Relaxed structures: Au

Hydrostatic pressure was applied to Au. The atoms and the lattice relaxed at each pressure.

Au (Fm-3m), at 2 GPa, relaxed in PW91 (GPAW):
{"group": "Fm-3m", "cell": {"a": 4.158}, "sites": [["Au", "4a", 0, 0, 0]]}

Au (Fm-3m), at 4 GPa, relaxed in PW91 (GPAW):
{"group": "Fm-3m", "cell": {"a": 4.141}, "sites": [["Au", "4a", 0, 0, 0]]}

Au (Fm-3m), at 6 GPa, relaxed in PW91 (GPAW):
{"group": "Fm-3m", "cell": {"a": 4.124}, "sites": [["Au", "4a", 0, 0, 0]]}
